LuYIn2O6 (Imm2)

LuYIn2O6 was built from LaYAl2O6 (Imm2; itself made from LaAlO3 by substitution) by replacing La by Lu, then replacing Al by In.

We optimised the atoms and lattice with plane-wave r2SCAN, keeping the symmetry. We then ran the hybrid B3LYP+D3(BJ)-ATM on the result. For comparison we relaxed it with PBEsol.

Computing times, on virtual CPUs of a shared Intel Xeon (Granite Rapids) server
Method | k-points | One run
r2SCAN | 7×7×7 | 2.4 min on 2 CPUs
PBEsol | 7×7×7 | 3 min on 1 CPU
r2SCAN+D3(BJ) | 7×7×7 | 1.8 min on 1 CPU
B3LYP+D3(BJ)-ATM | 4×4×4 | 1.7 min on 4 CPUs
One run is the wall time to compute the 10-atom cell from scratch, at fixed geometry with those k-points, plus any analysis of its bands, orbitals and charges, which differs between methods.

A machine-learned potential finds that this structure, once disturbed, distorts and gains at least 23 meV per atom.

Property | Method and value
Band gap (eV) | r2SCAN gives 2.66, B3LYP+D3(BJ)-ATM gives 3.93, PBEsol gives 1.95
Formation energy (eV/atom) | r2SCAN gives −2.721, PBEsol gives −2.494
Volume per atom (Å³) | r2SCAN gives 13.22, PBEsol gives 13.16
Harmonic-mean electron mass (m_e) | r2SCAN gives 0.379, PBEsol gives 0.357
Harmonic-mean hole mass (m_e) | r2SCAN gives 1.34, PBEsol gives 1.32
Mean electronic permittivity | r2SCAN gives 4.19, PBEsol gives 4.65

In r2SCAN the gap is indirect; the valence edge is mainly O p.

At 0 K, r2SCAN finds it unstable, with imaginary vibration at the zone centre (down to 124i cm⁻¹).

The crystal is orthorhombic, Imm2 (No. 44), with a = 5.712 Å, b = 8.428 Å, c = 5.492 Å. Its sites are O 8e (0.246, 0.338, 0.246), 2b (1/2, 0, 0.157), 2a (0, 0, 0.353); In 4d (0, 0.250, 0.500); Y 2a (0, 0, 0.960); Lu 2b (0, 1/2, 0.046). Y has 5 O at 2.16 to 2.31 Å; Lu has 5 O at 2.14 to 2.25 Å; In has 6 O at 2.11 to 2.28 Å.